Relaxed structures: ScInN2

The amount of Ti in ScInN2 was varied, by putting it in place of one In atom in cells of 36, 24 and 16 atoms. In each cell the atoms and the lattice relaxed.

Ti substituting for In in ScInN2 (P3m1), 11.1% Ti, relaxed in PBEsol:
{"group": "R3m", "cell": {"a": 10.623, "c": 16.088}, "sites": [["In", "3a", 0, 0, 0.2225], ["In", "3a", 0, 0, 0.5578], ["In", "18c", 0.0011, 0.3322, 0.5578], ["N", "3a", 0, 0, 0.0862], ["N", "3a", 0, 0, 0.4226], ["N", "3a", 0, 0, 0.7709], ["N", "9b", 0.1016, 0.2031, 0.9228], ["N", "9b", 0.1105, 0.221, 0.6004], ["N", "9b", 0.1108, 0.2216, 0.2628], ["N", "18c", 0.0009, 0.3356, 0.7551], ["Sc", "9b", 0.1101, 0.2203, 0.0557], ["Sc", "9b", 0.1106, 0.5553, 0.397], ["Sc", "9b", 0.1107, 0.2215, 0.3919], ["Ti", "3a", 0, 0, 0.8901]]}

Ti substituting for In in ScInN2 (P3m1), 16.7% Ti, relaxed in PBEsol:
{"group": "P31m", "cell": {"a": 6.208, "c": 10.306}, "sites": [["In", "1a", 0, 0, 0.5055], ["In", "2b", "1/3", "2/3", 0.0123], ["In", "2b", "1/3", "2/3", 0.5069], ["N", "1a", 0, 0, 0.2915], ["N", "1a", 0, 0, 0.8187], ["N", "2b", "1/3", "2/3", 0.2884], ["N", "2b", "1/3", "2/3", 0.8007], ["N", "3c", 0, 0.3036, 0.0471], ["N", "3c", 0, 0.3313, 0.5618], ["Sc", "3c", 0, 0.3299, 0.253], ["Sc", "3c", 0, 0.3337, 0.766], ["Ti", "1a", 0, 0, 0.0042]]}

Ti substituting for In in ScInN2 (P3m1), 25% Ti, relaxed in PBEsol:
16
Lattice="-3.6831 0.0026 -4.5542 3.6831 0.0026 -4.5542 3.6831 -6.4284 -0.0004" pbc="T T T"
Sc 3.684 -6.418 -7.103
Sc 1.842 -3.232 -7.098
N 0 -2.126 -7.105
N 1.842 -5.36 -6.965
N 3.577 -6.32 -4.828
In 5.525 -5.361 -4.824
Ti 1.842 -5.35 -4.826
N 1.842 -3.396 -4.827
In 0.015 -2.129 -4.829
In 3.668 -2.129 -4.829
N 1.842 -5.362 -2.694
Sc 1.842 -3.236 -2.559
N 0 -2.129 -2.551
Sc 3.682 -6.42 -2.549
N 3.789 -6.323 -0.274
N 1.842 -3.239 -0.274
